Relaxed structures: Ag3Al

Films of Ag3Al with (001) faces were cut to different thicknesses. Each has the bulk's composition, and bare surfaces. Indices refer to the conventional cell of the ordered crystal (C2/c). On the cubic axes of the simpler crystal in which Al and Ag aren't told apart, (001) is of the type {111}. The in-plane lattice was held at the bulk's, and all atoms relaxed.

Ag3Al (C2/c), relaxed in r2SCAN+D3(BJ):
{"group": "C2/c", "cell": {"a": 9.907, "b": 5.629, "c": 5.046, "beta": 111.68}, "sites": [["Ag", "4e", 0, 0.1324, 0.25], ["Ag", "8f", 0.2435, 0.3823, 0.233], ["Al", "4e", 0, 0.3636, 0.75]]}

The (001) surface of Ag3Al (C2/c), 4.7 Å film, relaxed in r2SCAN:
8
Lattice="5.7369 0.0055 0 -2.8058 4.9261 0 0 0 15.5009" pbc="T T F"
Ag 0.596 1.098 6.541
Ag -0.817 3.564 6.458
Ag 2.06 3.555 6.543
Al 3.5 1.084 6.614
Al 1.886 1.983 8.886
Ag -0.947 1.963 8.96
Ag -2.34 4.424 9.043
Ag 0.52 4.438 8.957

The (001) surface of Ag3Al (C2/c), 4.7 Å film, relaxed in PBEsol:
8
Lattice="5.6813 0.0001 0 -2.7832 4.8864 0 0 0 15.5009" pbc="T T F"
Ag 0.613 1.078 6.545
Ag -0.796 3.523 6.495
Ag 2.056 3.505 6.547
Al 3.495 1.051 6.6
Al 1.835 1.985 8.901
Ag -0.964 1.958 8.956
Ag -2.338 4.4 9.006
Ag 0.492 4.418 8.953

The (001) surface of Ag3Al (C2/c), 4.7 Å film, relaxed in r2SCAN+D3(BJ):
8
Lattice="5.6969 0.0059 0 -2.7858 4.891 0 0 0 15.5009" pbc="T T F"
Ag -0.806 3.535 6.447
Ag 0.598 1.088 6.538
Ag 2.051 3.528 6.539
Al 3.475 1.075 6.605
Al 1.873 1.971 8.896
Ag -0.947 1.952 8.963
Ag 0.511 4.409 8.962
Ag -2.329 4.396 9.054

The (001) surface of Ag3Al (C2/c), 7.0 Å film, relaxed in r2SCAN:
12
Lattice="5.7369 0.0055 0 -2.8058 4.9261 0 0 0 17.8461" pbc="T T F"
Ag -0.838 3.561 6.441
Ag 0.574 1.09 6.564
Al 3.462 1.074 6.602
Ag 2.042 3.525 6.641
Ag -0.986 1.95 8.849
Al 1.912 1.95 8.923
Ag 0.502 4.425 8.923
Ag -2.346 4.437 8.997
Al 1.875 0.17 11.244
Ag 0.491 2.641 11.205
Ag 3.334 2.662 11.282
Ag 4.735 0.211 11.405

The (001) surface of Ag3Al (C2/c), 7.0 Å film, relaxed in PBEsol:
12
Lattice="5.6813 0.0001 0 -2.7832 4.8864 0 0 0 17.8461" pbc="T T F"
Ag -0.822 3.532 6.495
Ag 0.578 1.083 6.586
Al 3.443 1.054 6.598
Ag 2.03 3.493 6.642
Ag -0.988 1.935 8.865
Al 1.875 1.96 8.923
Ag 0.49 4.393 8.923
Ag -2.324 4.41 8.981
Al 1.855 0.15 11.248
Ag 0.478 2.609 11.204
Ag 3.292 2.629 11.26
Ag 4.682 0.196 11.351

The (001) surface of Ag3Al (C2/c), 7.0 Å film, relaxed in r2SCAN+D3(BJ):
12
Lattice="5.6969 0.0059 0 -2.7858 4.891 0 0 0 17.8461" pbc="T T F"
Ag -0.827 3.535 6.434
Ag 0.574 1.082 6.562
Al 3.441 1.068 6.593
Ag 2.032 3.502 6.639
Ag -0.98 1.939 8.848
Al 1.898 1.938 8.923
Ag 0.498 4.395 8.923
Ag -2.332 4.408 8.998
Ag 0.484 2.621 11.207
Al 1.859 0.167 11.253
Ag 3.31 2.64 11.285
Ag 4.7 0.205 11.412

The (001) surface of Ag3Al (C2/c), 9.4 Å film, relaxed in r2SCAN:
16
Lattice="5.7369 0.0055 0 -2.8058 4.9261 0 0 0 20.1914" pbc="T T F"
Ag -0.868 3.57 6.429
Ag 0.556 1.098 6.53
Al 3.389 1.074 6.552
Ag 1.998 3.548 6.613
Ag -0.999 1.931 8.804
Al 1.896 1.946 8.91
Ag -2.35 4.43 8.982
Ag 0.486 4.424 8.973
Ag 0.452 2.634 11.219
Ag 3.288 2.629 11.21
Al 1.848 0.187 11.282
Ag 4.743 0.201 11.387
Al 0.355 1.058 13.639
Ag -1.06 3.511 13.578
Ag 3.188 1.034 13.662
Ag 1.806 3.489 13.762

The (001) surface of Ag3Al (C2/c), 9.4 Å film, relaxed in PBEsol:
16
Lattice="5.6813 0.0001 0 -2.7832 4.8864 0 0 0 20.1914" pbc="T T F"
Ag -0.839 3.531 6.493
Al 3.393 1.046 6.56
Ag 0.57 1.08 6.576
Ag 2.003 3.502 6.623
Ag -0.994 1.913 8.839
Al 1.865 1.95 8.912
Ag -2.328 4.393 8.984
Ag 0.477 4.388 8.971
Ag 0.445 2.609 11.22
Ag 3.25 2.604 11.207
Al 1.841 0.161 11.279
Ag 4.7 0.198 11.352
Ag 3.136 1.031 13.615
Al 0.312 1.065 13.631
Ag -1.08 3.495 13.569
Ag 1.761 3.466 13.698

The (001) surface of Ag3Al (C2/c), 9.4 Å film, relaxed in r2SCAN+D3(BJ):
16
Lattice="5.6969 0.0059 0 -2.7858 4.891 0 0 0 20.1914" pbc="T T F"
Ag -0.859 3.544 6.437
Ag 0.552 1.089 6.54
Al 3.369 1.067 6.559
Ag 1.988 3.522 6.622
Ag -0.991 1.921 8.811
Al 1.881 1.935 8.914
Ag -2.335 4.4 8.988
Ag 0.482 4.395 8.976
Ag 0.45 2.614 11.215
Ag 3.267 2.608 11.204
Al 1.837 0.183 11.278
Ag 4.709 0.197 11.38
Al 0.349 1.05 13.633
Ag -1.056 3.486 13.57
Ag 3.166 1.028 13.652
Ag 1.791 3.465 13.754

The (001) surface of Ag3Al (C2/c), 11.7 Å film, relaxed in r2SCAN:
20
Lattice="5.7369 0.0055 0 -2.8058 4.9261 0 0 0 22.5367" pbc="T T F"
Ag -0.877 3.555 6.421
Al 3.368 1.047 6.553
Ag 0.552 1.08 6.55
Ag 2.001 3.528 6.623
Ag -1.019 1.916 8.794
Al 1.859 1.927 8.923
Ag -2.36 4.426 8.99
Ag 0.474 4.386 8.958
Ag 3.285 2.628 11.177
Al 1.856 0.141 11.268
Ag 0.45 2.609 11.268
Ag 4.724 0.186 11.36
Ag 3.126 1.026 13.546
Al 0.318 1.049 13.614
Ag -1.091 3.495 13.579
Ag 1.796 3.519 13.742
Ag 4.606 1.749 15.914
Ag 1.713 1.741 15.986
Al 3.236 4.233 15.983
Ag 0.313 4.233 16.116

The (001) surface of Ag3Al (C2/c), 11.7 Å film, relaxed in PBEsol:
20
Lattice="5.6813 0.0001 0 -2.7832 4.8864 0 0 0 22.5367" pbc="T T F"
Ag -0.839 3.535 6.493
Al 3.388 1.046 6.569
Ag 0.577 1.082 6.599
Ag 2.014 3.506 6.64
Ag -1.001 1.91 8.842
Al 1.845 1.944 8.929
Ag -2.328 4.399 9.007
Ag 0.475 4.366 8.963
Ag 3.247 2.602 11.193
Al 1.845 0.124 11.268
Ag 4.68 0.183 11.344
Ag 0.443 2.587 11.268
Ag 3.081 1.008 13.53
Al 0.28 1.053 13.607
Ag -1.105 3.467 13.573
Ag 1.761 3.483 13.695
Ag 1.668 1.704 15.937
Ag 4.532 1.704 15.896
Ag 0.281 4.173 16.044
Al 3.164 4.154 15.967

The (001) surface of Ag3Al (C2/c), 11.7 Å film, relaxed in r2SCAN+D3(BJ):
20
Lattice="5.6969 0.0059 0 -2.7858 4.891 0 0 0 22.5367" pbc="T T F"
Ag -0.868 3.528 6.436
Al 3.353 1.045 6.563
Ag 0.549 1.072 6.565
Ag 1.99 3.504 6.636
Ag -1.006 1.905 8.814
Al 1.85 1.916 8.933
Ag -2.342 4.393 9.001
Ag 0.472 4.36 8.967
Ag 3.261 2.608 11.181
Al 1.842 0.142 11.268
Ag 0.446 2.593 11.268
Ag 4.693 0.185 11.356
Ag 3.105 1.018 13.536
Al 0.311 1.04 13.603
Ag -1.088 3.471 13.57
Ag 1.778 3.491 13.723
Ag 4.571 1.735 15.901
Ag 1.701 1.728 15.971
Al 3.205 4.2 15.973
Ag 0.311 4.199 16.1
